Relaxed structures: NiAu3

In NiAu3, every Au atom was replaced by Li or Ag. Each began in the structure of NiAu3, and the atoms and the lattice relaxed within its symmetry.

NiAu3 (P4/mmm), relaxed in WC (Quantum ESPRESSO):
{"group": "P4/mmm", "cell": {"a": 2.896, "c": 7.359}, "sites": [["Au", "1b", 0, 0, 0.5], ["Au", "2h", 0.5, 0.5, 0.2225], ["Ni", "1a", 0, 0, 0]]}

NiAu3 (P4/mmm), relaxed in OFR2 (VASP):
{"group": "P4/mmm", "cell": {"a": 2.9, "c": 7.344}, "sites": [["Au", "1b", 0, 0, 0.5], ["Au", "2h", 0.5, 0.5, 0.2217], ["Ni", "1a", 0, 0, 0]]}

NiAu3 (P4/mmm), relaxed in HSE06 (our DFT code):
{"group": "P4/mmm", "cell": {"a": 2.938, "c": 7.288}, "sites": [["Au", "1b", 0, 0, 0.5], ["Au", "2h", 0.5, 0.5, 0.221], ["Ni", "1a", 0, 0, 0]]}

NiLi3 (P4/mmm), relaxed in WC (Quantum ESPRESSO):
{"group": "P4/mmm", "cell": {"a": 2.608, "c": 8.466}, "sites": [["Li", "1b", 0, 0, 0.5], ["Li", "2h", 0.5, 0.5, 0.2043], ["Ni", "1a", 0, 0, 0]]}

NiLi3 (P4/mmm), relaxed in r2SCAN (our DFT code):
{"group": "P4/mmm", "cell": {"a": 2.626, "c": 8.457}, "sites": [["Li", "1b", 0, 0, 0.5], ["Li", "2h", 0.5, 0.5, 0.2031], ["Ni", "1a", 0, 0, 0]]}

NiLi3 (P4/mmm), relaxed in HSE06 (our DFT code) (doubtful: it relaxed to a cell whose proportions differ from the given one's by over 8%):
{"group": "P4/mmm", "cell": {"a": 2.712, "c": 8.053}, "sites": [["Li", "1b", 0, 0, 0.5], ["Li", "2h", 0.5, 0.5, 0.1981], ["Ni", "1a", 0, 0, 0]]}

NiAg3 (P4/mmm), relaxed in WC (Quantum ESPRESSO):
{"group": "P4/mmm", "cell": {"a": 2.815, "c": 7.575}, "sites": [["Ag", "1b", 0, 0, 0.5], ["Ag", "2h", 0.5, 0.5, 0.2271], ["Ni", "1a", 0, 0, 0]]}

NiAg3 (P4/mmm), relaxed in OFR2 (VASP):
{"group": "P4/mmm", "cell": {"a": 2.821, "c": 7.584}, "sites": [["Ag", "1b", 0, 0, 0.5], ["Ag", "2h", 0.5, 0.5, 0.2264], ["Ni", "1a", 0, 0, 0]]}

NiAg3 (P4/mmm), relaxed in HSE06 (our DFT code):
{"group": "P4/mmm", "cell": {"a": 2.904, "c": 7.489}, "sites": [["Ag", "1b", 0, 0, 0.5], ["Ag", "2h", 0.5, 0.5, 0.2236], ["Ni", "1a", 0, 0, 0]]}

NiLi3 (P4/mmm), held on the lattice of NiAu3, relaxed in PBEsol (our DFT code):
{"group": "P4/mmm", "cell": {"a": 2.891, "c": 7.331}, "sites": [["Li", "1b", 0, 0, 0.5], ["Li", "2h", 0.5, 0.5, 0.1968], ["Ni", "1a", 0, 0, 0]]}

NiLi3 (P4/mmm), held on the lattice of NiAu3, relaxed in WC (Quantum ESPRESSO):
{"group": "P4/mmm", "cell": {"a": 2.896, "c": 7.359}, "sites": [["Li", "1b", 0, 0, 0.5], ["Li", "2h", 0.5, 0.5, 0.1959], ["Ni", "1a", 0, 0, 0]]}

NiLi3 (P4/mmm), held on the lattice of NiAu3, relaxed in r2SCAN (our DFT code):
{"group": "P4/mmm", "cell": {"a": 2.921, "c": 7.375}, "sites": [["Li", "1b", 0, 0, 0.5], ["Li", "2h", 0.5, 0.5, 0.1937], ["Ni", "1a", 0, 0, 0]]}

NiLi3 (P4/mmm), held on the lattice of NiAu3, relaxed in HSE06 (our DFT code):
{"group": "P4/mmm", "cell": {"a": 2.938, "c": 7.289}, "sites": [["Li", "1b", 0, 0, 0.5], ["Li", "2h", 0.5, 0.5, 0.1919], ["Ni", "1a", 0, 0, 0]]}
